Trigonal CuAg2PCl6 from first principles

CuAg2PCl6 was derived from LiAg2BiCl6 (R3) by replacing Bi by P, then replacing Li by Cu.

Method
The geometry is from r2SCAN+D3(BJ) (VASP, 520 eV cutoff) under symmetry constraints. Values from the hybrid HSE06+D3 (VASP) and rev-vdW-DF2 (VASP) follow a separate relaxation.

Computing times, on virtual CPUs of a shared Intel Xeon server
Method | k-points | One run
r2SCAN+D3(BJ) (VASP) | 4×4×4 | not given
r2SCAN+D3(BJ) (GPAW) | 4×4×4 | 5.6 min on 8 CPUs
rev-vdW-DF2 (VASP) | 4×4×4 | not given
TM (VASP) | 4×4×4 | not given
HSE06+D3 (VASP) | 3×3×3 | not given
Hartree-Fock (VASP) | 2×2×2 | not given
One run is the wall time to compute the 10-atom cell from scratch, at fixed geometry with those k-points, plus any analysis of its bands, orbitals and charges, which differs between methods. Semilocal runs correct the energies, forces and stresses of HSE06+D3 (VASP) for a coarse k-mesh, and a single run's time leaves them out.

A machine-learned potential finds that this structure, once disturbed, distorts and gains at least 38 meV per atom. The formation energy's elemental references include orthorhombic P. HSE06+D3 (VASP): In tests on layered crystals, this functional mostly had a layer's own lattice within 1%, but put the layers 2 to 3% too far apart. The HSE06+D3 k-mesh is coarse, which can put its gap about 0.05 eV off.

Structure
The crystal is trigonal, R3 (No. 146, hexagonal axes), with a = 6.872 Å, c = 22.586 Å. Its sites are Cu 3a (0, 0, 0.9622); Cl 9b (0.0009, 0.6374, 0.2990), 9b (0.0675, 0.4014, 0.0973); Ag 3a (0, 0, 0.2980), 3a (0, 0, 0.5727); P 3a (0, 0, 0.4700). Cu has 3 Cl at 2.20 Å.

Properties
Method | Band gap (eV) | Formation energy (eV/atom) | Volume per atom (Å³) | Harmonic-mean electron mass (m_e)
r2SCAN+D3(BJ) | 1.69 | −0.620 | 30.79 | 0.880
HSE06+D3 | 3.02 | n/a | 32.93 | n/a
rev-vdW-DF2 | 1.31 | −0.572 | 31.28 | 0.730

In r2SCAN+D3(BJ) the gap is direct; the valence edge is mainly Cu d. In GPAW, r2SCAN+D3(BJ) gives a harmonic-mean electron mass of 0.966 m_e. Hartree-Fock typically makes a semiconductor's gap 5.9 eV too wide. Hartree-Fock in the program VASP disagrees on the band gap, giving 10.68 eV.

Stability
At 0 K, the machine-learned potential SevenNet-0+D3(BJ) finds a vibration that is very soft or unstable.